Orthorhombic Mg5ZnP2BiAs from first principles

This crystal was modelled from Cd5ZnP2As2 (Cmm2; itself made from Cd3As2 by substitution) by replacing 50% of the As by Bi in an ordered pattern, then replacing Cd by Mg.

Method
We optimised the atoms and lattice with plane-wave PBEsol in VASP, keeping the symmetry. We then ran the hybrid HSE06 (VASP) and r2SCAN+D3(BJ) (VASP) on the result. For comparison we relaxed it with the machine-learned potential PET-MAD-S 1.6.

Computing times, on virtual CPUs of a shared server
Method | k-points | One run
PBEsol (VASP) | 5×5×5 | 3.9 min on 1 CPU
r2SCAN+D3(BJ) (VASP) | 5×5×5 | 8.1 min on 4 CPUs
HSE06 (VASP) | 3×3×3 | 13 min on 2 CPUs
PET-MAD-S 1.6 | n/a | under 1 s on 1 CPU
One run is the wall time to compute the 10-atom cell from scratch, at fixed geometry with those k-points, plus any analysis of its bands, orbitals and charges, which differs between methods.

A machine-learned potential finds that this structure, once disturbed, distorts and gains at least 67 meV per atom. Spin-orbit coupling is left out of the properties listed below, though the crystal holds Bi. The formation energy's elemental references include orthorhombic P.

Structure
{"space_group": "Amm2 (No. 38)", "abc_angstrom": [6.478, 8.543, 8.464], "angles": [90, 90, 90], "sites": [["P", "4d", 0, 0.2666, 0.0056], ["Zn", "2a", 0, 0, 0.0267], ["Bi", "2b", 0.5, 0, 0.1588], ["As", "2b", 0.5, 0, 0.7827], ["Mg", "2b", 0.5, 0, 0.4868], ["Mg", "8f", 0.2407, 0.2631, 0.2585]]}

Properties
Property | Method and value
Band gap (eV) | PBEsol gives 0.08, HSE06 gives 0.56, r2SCAN+D3(BJ) gives 0.34
Formation energy (eV/atom) | PBEsol gives −0.313, PET-MAD-S 1.6 gives −0.432
Volume per atom (Å³) | PBEsol gives 23.42, PET-MAD-S 1.6 gives 24.04
Harmonic-mean electron mass (m_e) | r2SCAN+D3(BJ) gives 0.368

Local-orbital PBE in the program CP2K has no result, as it failed a test of convergence.

Stability
At 0 K, PET-MAD-S 1.6 finds it unstable, with imaginary vibration at the zone centre (down to 104i cm⁻¹).